Relaxed structures: KNbO3

The amount of Hf in KNbO3 was varied, by putting it in place of one K atom in cells of 30 and 20 atoms. In each cell the atoms and the lattice relaxed.

Hf substituting for K in KNbO3 (Amm2), 16.7% Hf, relaxed in r2SCAN:
30
Lattice="3.9992 -0.0006 5.7179 3.9992 0.0006 -5.7179 0 8.4517 -2.8598" pbc="T T T"
K 3.999 5.633 -5.77
O 3.999 2.467 -5.704
Hf 3.999 0.389 -4.941
O 2.009 6.96 -4.451
O 5.989 6.96 -4.451
O 2.098 4.175 -4.302
O 5.9 4.175 -4.302
O 3.999 0.183 -2.919
Nb 1.965 5.62 -2.94
Nb 6.033 5.62 -2.94
K 3.999 8.439 -2.92
K 3.999 2.94 -2.788
O 3.999 5.748 -2.765
O 1.544 7.278 -1.696
O 6.454 7.278 -1.696
O 1.914 1.316 -1.44
O 6.085 1.316 -1.44
O 1.95 4.249 -1.407
O 6.049 4.249 -1.407
O 3.999 8.325 -0.205
O 3.999 2.778 0.011
Nb 2.016 2.855 -0.048
Nb 5.983 2.855 -0.048
K 3.999 5.575 -0.041
Nb 2.077 8.421 0.057
Nb 5.922 8.421 0.057
O 1.832 1.352 1.379
O 6.166 1.352 1.379
O 3.999 5.495 2.657
K 3.999 2.804 2.817

Hf substituting for K in KNbO3 (Amm2), 16.7% Hf, relaxed in PBEsol:
30
Lattice="3.9878 -0.0024 5.6962 3.9878 0.0024 -5.6962 0 8.421 -2.8517" pbc="T T T"
K 3.988 5.611 -5.751
O 3.988 2.46 -5.68
Hf 3.988 0.394 -4.924
O 2.008 6.933 -4.436
O 5.967 6.933 -4.436
O 2.095 4.16 -4.284
O 5.881 4.16 -4.284
O 3.988 0.19 -2.903
Nb 1.962 5.598 -2.929
Nb 6.014 5.598 -2.929
K 3.988 8.406 -2.914
K 3.988 2.936 -2.778
O 3.988 5.729 -2.751
O 1.538 7.25 -1.69
O 6.438 7.25 -1.69
O 1.911 1.316 -1.436
O 6.065 1.316 -1.436
O 1.942 4.237 -1.404
O 6.033 4.237 -1.404
O 3.988 8.288 -0.206
Nb 2.01 2.837 -0.05
Nb 5.966 2.837 -0.05
O 3.988 2.772 0.006
K 3.988 5.549 -0.037
Nb 2.067 8.386 0.045
Nb 5.909 8.386 0.045
O 1.835 1.349 1.373
O 6.14 1.349 1.373
O 3.988 5.475 2.645
K 3.988 2.795 2.807

Hf substituting for K in KNbO3 (Amm2), 16.7% Hf, relaxed in r2SCAN+rVV10:
30
Lattice="3.9884 -0.0019 5.6967 3.9884 0.0019 -5.6967 0 8.4341 -2.8512" pbc="T T T"
K 3.988 5.62 -5.751
O 3.988 2.471 -5.68
Hf 3.988 0.394 -4.939
O 2.009 6.938 -4.446
O 5.968 6.938 -4.446
O 2.098 4.166 -4.281
O 5.879 4.166 -4.281
O 3.988 0.184 -2.909
Nb 1.962 5.608 -2.927
Nb 6.015 5.608 -2.927
K 3.988 8.423 -2.918
K 3.988 2.932 -2.775
O 3.988 5.741 -2.747
O 1.537 7.27 -1.702
O 6.44 7.27 -1.702
O 1.899 1.305 -1.424
O 6.078 1.305 -1.424
O 1.942 4.245 -1.401
O 6.035 4.245 -1.401
O 3.988 8.299 -0.218
Nb 2.01 2.849 -0.044
O 3.988 2.774 0.011
Nb 5.967 2.849 -0.044
K 3.988 5.559 -0.039
Nb 2.07 8.4 0.049
Nb 5.907 8.4 0.049
O 1.828 1.356 1.38
O 6.149 1.356 1.38
O 3.988 5.481 2.644
K 3.988 2.795 2.81

Hf substituting for K in KNbO3 (Amm2), 25% Hf, spin-polarized, relaxed in r2SCAN:
20
Lattice="-3.9689 5.6272 -0.0139 -3.9688 -5.6271 0.0139 3.9689 -0.0142 5.6284" pbc="T T T"
O -3.984 2.838 0.203
Hf -0.015 -0.585 0.583
O -2.437 -4.512 1.087
O -1.562 1.115 1.073
O -1.831 -1.503 1.502
O -2.168 4.124 1.488
O -3.984 0.17 2.548
K -3.984 -2.74 2.739
O -0.015 -0.219 2.788
Nb -2.061 0.043 2.848
Nb -1.938 -5.584 2.862
K -0.015 -2.881 2.879
O -2.06 -4.01 4.009
O -1.939 1.617 3.995
O -2.436 -1.089 4.511
O 2.406 -1.089 4.511
O -0.015 -2.564 5.456
K -0.015 0.066 5.547
Nb -1.938 -2.864 5.583
Nb 1.908 -2.864 5.583

Hf substituting for K in KNbO3 (Amm2), 25% Hf, spin-polarized, relaxed in PBEsol:
20
Lattice="-3.9528 5.6019 -0.0116 -3.9527 -5.6019 0.0116 3.9528 -0.0119 5.6013" pbc="T T T"
O -3.968 2.806 0.2
Hf -0.015 -0.577 0.575
O -2.431 -4.497 1.078
O -1.552 1.105 1.066
O -1.842 -1.504 1.503
O -2.141 4.097 1.491
O -3.968 0.179 2.537
K -3.968 -2.728 2.725
Nb -1.937 -5.556 2.836
O -0.015 -0.213 2.793
Nb -2.046 0.046 2.824
K -0.015 -2.87 2.867
O -2.046 -3.987 3.984
O -1.937 1.615 3.973
O -2.432 -1.08 4.495
O 2.402 -1.08 4.495
O -0.015 -2.551 5.42
K -0.015 0.068 5.52
Nb -1.937 -2.839 5.553
Nb 1.907 -2.839 5.554

Hf substituting for K in KNbO3 (Amm2), 25% Hf, spin-polarized, relaxed in r2SCAN+rVV10:
20
Lattice="-3.957 5.6085 -0.0123 -3.9567 -5.6083 0.0123 3.9569 -0.0126 5.608" pbc="T T T"
O -3.972 2.816 0.207
Hf -0.015 -0.57 0.566
O -2.443 -4.51 1.072
O -1.544 1.098 1.06
O -1.833 -1.509 1.506
O -2.154 4.1 1.494
O -3.972 0.174 2.529
K -3.972 -2.728 2.726
Nb -1.934 -5.567 2.849
O -0.015 -0.222 2.79
Nb -2.052 0.042 2.837
K -0.015 -2.87 2.866
O -2.058 -3.989 3.986
O -1.929 1.62 3.974
O -2.445 -1.074 4.509
O 2.415 -1.074 4.509
O -0.015 -2.543 5.432
K -0.015 0.07 5.524
Nb -1.934 -2.851 5.563
Nb 1.904 -2.851 5.563
